Relaxed structures: Y2IrSi2

In Y2IrSi2, every Ir atom was replaced by Li, Ru or Rh. Each began in the structure of Y2IrSi2, and the atoms and the lattice relaxed within its symmetry.

Y2IrSi2 (P4/mbm), relaxed in AM05 (VASP):
{"group": "P4/mbm", "cell": {"a": 6.44, "c": 4.433}, "sites": [["Ir", "2b", 0, 0, 0.5], ["Si", "4h", 0.1338, 0.3662, 0.5], ["Y", "4g", 0.1754, 0.6754, 0]]}

Y2IrSi2 (P4/mbm), relaxed in r2SCAN+rVV10 (VASP):
{"group": "P4/mbm", "cell": {"a": 6.487, "c": 4.465}, "sites": [["Ir", "2b", 0, 0, 0.5], ["Si", "4h", 0.1334, 0.3666, 0.5], ["Y", "4g", 0.1757, 0.6757, 0]]}

Y2IrSi2 (P4/mbm), relaxed in r2SCAN-L (VASP):
{"group": "P4/mbm", "cell": {"a": 6.522, "c": 4.441}, "sites": [["Ir", "2b", 0, 0, 0.5], ["Si", "4h", 0.1325, 0.3675, 0.5], ["Y", "4g", 0.1756, 0.6756, 0]]}

Y2IrSi2 (P4/mbm), relaxed in HSE06 (our DFT code):
{"group": "P4/mbm", "cell": {"a": 6.486, "c": 4.456}, "sites": [["Ir", "2b", 0, 0, 0.5], ["Si", "4h", 0.1338, 0.3662, 0.5], ["Y", "4g", 0.1756, 0.6756, 0]]}

Y2IrSi2 (P4/mbm), relaxed in LDA (SIESTA):
{"group": "P4/mbm", "cell": {"a": 6.413, "c": 4.402}, "sites": [["Ir", "2b", 0, 0, 0.5], ["Si", "4h", 0.1337, 0.3663, 0.5], ["Y", "4g", 0.1755, 0.6755, 0]]}

Y2LiSi2 (P4/mbm), relaxed in PBEsol (our DFT code):
{"group": "P4/mbm", "cell": {"a": 7.079, "c": 4.145}, "sites": [["Li", "2b", 0, 0, 0.5], ["Si", "4h", 0.1187, 0.3813, 0.5], ["Y", "4g", 0.1782, 0.6782, 0]]}

Y2LiSi2 (P4/mbm), relaxed in AM05 (VASP):
{"group": "P4/mbm", "cell": {"a": 7.086, "c": 4.141}, "sites": [["Li", "2b", 0, 0, 0.5], ["Si", "4h", 0.1185, 0.3815, 0.5], ["Y", "4g", 0.1781, 0.6781, 0]]}

Y2LiSi2 (P4/mbm), relaxed in r2SCAN+rVV10 (VASP):
{"group": "P4/mbm", "cell": {"a": 7.127, "c": 4.208}, "sites": [["Li", "2b", 0, 0, 0.5], ["Si", "4h", 0.118, 0.382, 0.5], ["Y", "4g", 0.1784, 0.6784, 0]]}

Y2LiSi2 (P4/mbm), relaxed in HSE06 (our DFT code):
{"group": "P4/mbm", "cell": {"a": 7.114, "c": 4.217}, "sites": [["Li", "2b", 0, 0, 0.5], ["Si", "4h", 0.1185, 0.3815, 0.5], ["Y", "4g", 0.1779, 0.6779, 0]]}

Y2LiSi2 (P4/mbm), relaxed in LDA (SIESTA):
{"group": "P4/mbm", "cell": {"a": 7.024, "c": 4.108}, "sites": [["Li", "2b", 0, 0, 0.5], ["Si", "4h", 0.1194, 0.3806, 0.5], ["Y", "4g", 0.1782, 0.6782, 0]]}

Y2RuSi2 (P4/mbm), unstable to distortion according to a learned potential, relaxed in PBEsol (our DFT code):
{"group": "P4/mbm", "cell": {"a": 6.595, "c": 4.277}, "sites": [["Ru", "2b", 0, 0, 0.5], ["Si", "4h", 0.1313, 0.3687, 0.5], ["Y", "4g", 0.1757, 0.6757, 0]]}

Y2RuSi2 (P4/mbm), unstable to distortion according to a learned potential, relaxed in AM05 (VASP):
{"group": "P4/mbm", "cell": {"a": 6.586, "c": 4.275}, "sites": [["Ru", "2b", 0, 0, 0.5], ["Si", "4h", 0.1313, 0.3687, 0.5], ["Y", "4g", 0.1756, 0.6756, 0]]}

Y2RuSi2 (P4/mbm), unstable to distortion according to a learned potential, relaxed in r2SCAN+rVV10 (VASP):
{"group": "P4/mbm", "cell": {"a": 6.656, "c": 4.291}, "sites": [["Ru", "2b", 0, 0, 0.5], ["Si", "4h", 0.1302, 0.3698, 0.5], ["Y", "4g", 0.1761, 0.6761, 0]]}

Y2RuSi2 (P4/mbm), unstable to distortion according to a learned potential, relaxed in r2SCAN-L (VASP):
{"group": "P4/mbm", "cell": {"a": 6.685, "c": 4.275}, "sites": [["Ru", "2b", 0, 0, 0.5], ["Si", "4h", 0.1295, 0.3705, 0.5], ["Y", "4g", 0.1761, 0.6761, 0]]}

Y2RuSi2 (P4/mbm), unstable to distortion according to a learned potential, relaxed in HSE06 (our DFT code):
{"group": "P4/mbm", "cell": {"a": 6.667, "c": 4.262}, "sites": [["Ru", "2b", 0, 0, 0.5], ["Si", "4h", 0.13, 0.37, 0.5], ["Y", "4g", 0.1759, 0.6759, 0]]}

Y2RhSi2 (P4/mbm), relaxed in AM05 (VASP):
{"group": "P4/mbm", "cell": {"a": 6.485, "c": 4.409}, "sites": [["Rh", "2b", 0, 0, 0.5], ["Si", "4h", 0.1338, 0.3662, 0.5], ["Y", "4g", 0.1745, 0.6745, 0]]}

Y2RhSi2 (P4/mbm), relaxed in r2SCAN+rVV10 (VASP):
{"group": "P4/mbm", "cell": {"a": 6.545, "c": 4.432}, "sites": [["Rh", "2b", 0, 0, 0.5], ["Si", "4h", 0.1332, 0.3668, 0.5], ["Y", "4g", 0.1748, 0.6748, 0]]}

Y2RhSi2 (P4/mbm), relaxed in r2SCAN-L (VASP):
{"group": "P4/mbm", "cell": {"a": 6.586, "c": 4.408}, "sites": [["Rh", "2b", 0, 0, 0.5], ["Si", "4h", 0.1323, 0.3677, 0.5], ["Y", "4g", 0.1748, 0.6748, 0]]}

Y2RhSi2 (P4/mbm), relaxed in HSE06 (our DFT code):
{"group": "P4/mbm", "cell": {"a": 6.549, "c": 4.422}, "sites": [["Rh", "2b", 0, 0, 0.5], ["Si", "4h", 0.1337, 0.3663, 0.5], ["Y", "4g", 0.1746, 0.6746, 0]]}

Y2LiSi2 (P4/mbm), held on the lattice of Y2IrSi2, relaxed in r2SCAN (our DFT code):
{"group": "P4/mbm", "cell": {"a": 6.497, "c": 4.477}, "sites": [["Li", "2b", 0, 0, 0.5], ["Si", "4h", 0.126, 0.374, 0.5], ["Y", "4g", 0.1748, 0.6748, 0]]}

Y2LiSi2 (P4/mbm), held on the lattice of Y2IrSi2, relaxed in PBEsol (our DFT code):
{"group": "P4/mbm", "cell": {"a": 6.448, "c": 4.435}, "sites": [["Li", "2b", 0, 0, 0.5], ["Si", "4h", 0.1276, 0.3724, 0.5], ["Y", "4g", 0.1742, 0.6742, 0]]}

Y2LiSi2 (P4/mbm), held on the lattice of Y2IrSi2, relaxed in AM05 (VASP):
{"group": "P4/mbm", "cell": {"a": 6.44, "c": 4.433}, "sites": [["Li", "2b", 0, 0, 0.5], ["Si", "4h", 0.1276, 0.3724, 0.5], ["Y", "4g", 0.1741, 0.6741, 0]]}

Y2LiSi2 (P4/mbm), held on the lattice of Y2IrSi2, relaxed in r2SCAN+rVV10 (VASP):
{"group": "P4/mbm", "cell": {"a": 6.486, "c": 4.466}, "sites": [["Li", "2b", 0, 0, 0.5], ["Si", "4h", 0.1262, 0.3738, 0.5], ["Y", "4g", 0.1749, 0.6749, 0]]}

Y2LiSi2 (P4/mbm), held on the lattice of Y2IrSi2, relaxed in r2SCAN-L (VASP):
{"group": "P4/mbm", "cell": {"a": 6.522, "c": 4.441}, "sites": [["Li", "2b", 0, 0, 0.5], ["Si", "4h", 0.1251, 0.3749, 0.5], ["Y", "4g", 0.1755, 0.6755, 0]]}

Y2LiSi2 (P4/mbm), held on the lattice of Y2IrSi2, relaxed in HSE06 (our DFT code):
{"group": "P4/mbm", "cell": {"a": 6.486, "c": 4.456}, "sites": [["Li", "2b", 0, 0, 0.5], ["Si", "4h", 0.1263, 0.3737, 0.5], ["Y", "4g", 0.1748, 0.6748, 0]]}
